Relaxed structures: SnZnSe2

One point defect at a time was put into SnZnSe2: Se vacancy (next to 3 Sn); Sn vacancy. The perfect cell has 32 atoms. Its lattice was held, and the atoms relaxed.

SnZnSe2 (P63mc), relaxed in r2SCAN+D3(BJ) (our DFT code):
{"group": "P6_3mc", "cell": {"a": 3.966, "c": 16.087}, "sites": [["Se", "2b", "1/3", "2/3", 0.5853], ["Se", "2b", "1/3", "2/3", 0.8889], ["Sn", "2b", "1/3", "2/3", 0.1759], ["Zn", "2b", "1/3", "2/3", 0.3499]]}

SnZnSe2 (P63mc), relaxed in rVV10 (our DFT code):
{"group": "P6_3mc", "cell": {"a": 4.052, "c": 16.193}, "sites": [["Se", "2b", "1/3", "2/3", 0.6085], ["Se", "2b", "1/3", "2/3", 0.9174], ["Sn", "2b", "1/3", "2/3", 0.3257], ["Zn", "2b", "1/3", "2/3", 0.1484]]}

SnZnSe2 (P63mc), relaxed in LDA (CP2K):
{"group": "P6_3mc", "cell": {"a": 3.92, "c": 15.672}, "sites": [["Se", "2b", "1/3", "2/3", 0.1074], ["Se", "2b", "1/3", "2/3", 0.4173], ["Sn", "2b", "1/3", "2/3", 0.824], ["Zn", "2b", "1/3", "2/3", 0.6513]]}

A neutral Se vacancy (next to 3 Sn) in SnZnSe2 (P63mc), 32-atom cell, relaxed in r2SCAN+D3(BJ) (our DFT code):
{"group": "P3m1", "cell": {"a": 7.933, "c": 16.087}, "sites": [["Se", "1a", 0, 0, 0.8966], ["Se", "1c", "2/3", "1/3", 0.0841], ["Se", "1c", "2/3", "1/3", 0.3879], ["Se", "3d", 0.1663, 0.3327, 0.3878], ["Se", "3d", 0.1674, 0.3347, 0.0854], ["Se", "3d", 0.5018, 0.0036, 0.5782], ["Se", "3d", 0.5034, 0.0067, 0.8879], ["Sn", "1a", 0, 0, 0.1752], ["Sn", "1c", "2/3", "1/3", 0.6669], ["Sn", "3d", 0.2003, 0.4006, 0.6833], ["Sn", "3d", 0.5007, 0.0013, 0.1759], ["Zn", "1a", 0, 0, 0.3489], ["Zn", "1c", "2/3", "1/3", 0.8368], ["Zn", "3d", 0.0004, 0.5002, 0.3495], ["Zn", "3d", 0.1657, 0.3313, 0.8589]]}

A neutral Se vacancy (next to 3 Sn) in SnZnSe2 (P63mc), 32-atom cell, relaxed in rVV10 (our DFT code):
{"group": "P3m1", "cell": {"a": 8.104, "c": 16.193}, "sites": [["Se", "1a", 0, 0, 0.897], ["Se", "1c", "2/3", "1/3", 0.0815], ["Se", "1c", "2/3", "1/3", 0.3892], ["Se", "3d", 0.1665, 0.333, 0.3908], ["Se", "3d", 0.1671, 0.3342, 0.0828], ["Se", "3d", 0.5023, 0.0047, 0.5751], ["Se", "3d", 0.5036, 0.0072, 0.8913], ["Sn", "1a", 0, 0, 0.1741], ["Sn", "1c", "2/3", "1/3", 0.6658], ["Sn", "3d", 0.1994, 0.3988, 0.6809], ["Sn", "3d", 0.5006, 0.0012, 0.1742], ["Zn", "1a", 0, 0, 0.3515], ["Zn", "1c", "2/3", "1/3", 0.8388], ["Zn", "3d", 0.0008, 0.5004, 0.3508], ["Zn", "3d", 0.1664, 0.3329, 0.8605]]}

A neutral Se vacancy (next to 3 Sn) in SnZnSe2 (P63mc), 32-atom cell, relaxed in LDA (CP2K):
{"group": "P3m1", "cell": {"a": 7.84, "c": 15.672}, "sites": [["Se", "1a", 0, 0, 0.8999], ["Se", "1c", "2/3", "1/3", 0.08], ["Se", "1c", "2/3", "1/3", 0.3933], ["Se", "3d", 0.1669, 0.3339, 0.3909], ["Se", "3d", 0.1673, 0.3347, 0.0832], ["Se", "3d", 0.5015, 0.0031, 0.5758], ["Se", "3d", 0.5035, 0.0069, 0.8914], ["Sn", "1a", 0, 0, 0.1762], ["Sn", "1c", "2/3", "1/3", 0.6669], ["Sn", "3d", 0.2003, 0.4005, 0.6836], ["Sn", "3d", 0.5013, 0.0027, 0.1756], ["Zn", "1a", 0, 0, 0.3495], ["Zn", "1c", "2/3", "1/3", 0.8366], ["Zn", "3d", 0.1655, 0.331, 0.8566], ["Zn", "3d", 0.5004, 0.0008, 0.3479]]}

A neutral Sn vacancy in SnZnSe2 (P63mc), 32-atom cell, relaxed in r2SCAN+D3(BJ) (our DFT code):
{"group": "P3m1", "cell": {"a": 7.933, "c": 16.087}, "sites": [["Se", "1a", 0, 0, 0.0864], ["Se", "1a", 0, 0, 0.3939], ["Se", "1b", "1/3", "2/3", 0.5889], ["Se", "1b", "1/3", "2/3", 0.882], ["Se", "3d", 0.0029, 0.5014, 0.3912], ["Se", "3d", 0.3172, 0.1586, 0.5969], ["Se", "3d", 0.3392, 0.1696, 0.8819], ["Se", "3d", 0.5005, 0.0011, 0.086], ["Sn", "1b", "1/3", "2/3", 0.1754], ["Sn", "3d", 0.3333, 0.1666, 0.1782], ["Sn", "3d", 0.506, 0.012, 0.6679], ["Zn", "1a", 0, 0, 0.8606], ["Zn", "1b", "1/3", "2/3", 0.3481], ["Zn", "3d", 0.0031, 0.5016, 0.8378], ["Zn", "3d", 0.3339, 0.1669, 0.3568]]}

A neutral Sn vacancy in SnZnSe2 (P63mc), 32-atom cell, relaxed in rVV10 (our DFT code):
{"group": "P3m1", "cell": {"a": 8.104, "c": 16.193}, "sites": [["Se", "1a", 0, 0, 0.0835], ["Se", "1a", 0, 0, 0.3992], ["Se", "1b", "1/3", "2/3", 0.5847], ["Se", "1b", "1/3", "2/3", 0.8844], ["Se", "3d", 0.0041, 0.5021, 0.3941], ["Se", "3d", 0.3137, 0.1569, 0.594], ["Se", "3d", 0.3393, 0.1697, 0.8847], ["Se", "3d", 0.501, 0.0019, 0.083], ["Sn", "1b", "1/3", "2/3", 0.1726], ["Sn", "3d", 0.3329, 0.1665, 0.1767], ["Sn", "3d", 0.5057, 0.0114, 0.6656], ["Zn", "1a", 0, 0, 0.8611], ["Zn", "1b", "1/3", "2/3", 0.3477], ["Zn", "3d", 0.003, 0.5015, 0.8392], ["Zn", "3d", 0.3339, 0.1669, 0.3601]]}

A neutral Sn vacancy in SnZnSe2 (P63mc), 32-atom cell, relaxed in LDA (CP2K):
{"group": "P3m1", "cell": {"a": 7.84, "c": 15.672}, "sites": [["Se", "1b", "1/3", "2/3", 0.0838], ["Se", "1b", "1/3", "2/3", 0.3979], ["Se", "1c", "2/3", "1/3", 0.5847], ["Se", "1c", "2/3", "1/3", 0.8876], ["Se", "3d", 0.1625, 0.325, 0.8869], ["Se", "3d", 0.1756, 0.3511, 0.5936], ["Se", "3d", 0.3315, 0.1658, 0.083], ["Se", "3d", 0.3361, 0.168, 0.3941], ["Sn", "1c", "2/3", "1/3", 0.175], ["Sn", "3d", 0.1666, 0.3332, 0.1781], ["Sn", "3d", 0.3221, 0.161, 0.6673], ["Zn", "1b", "1/3", "2/3", 0.8658], ["Zn", "1c", "2/3", "1/3", 0.3465], ["Zn", "3d", 0.1666, 0.3333, 0.354], ["Zn", "3d", 0.3377, 0.1688, 0.8378]]}
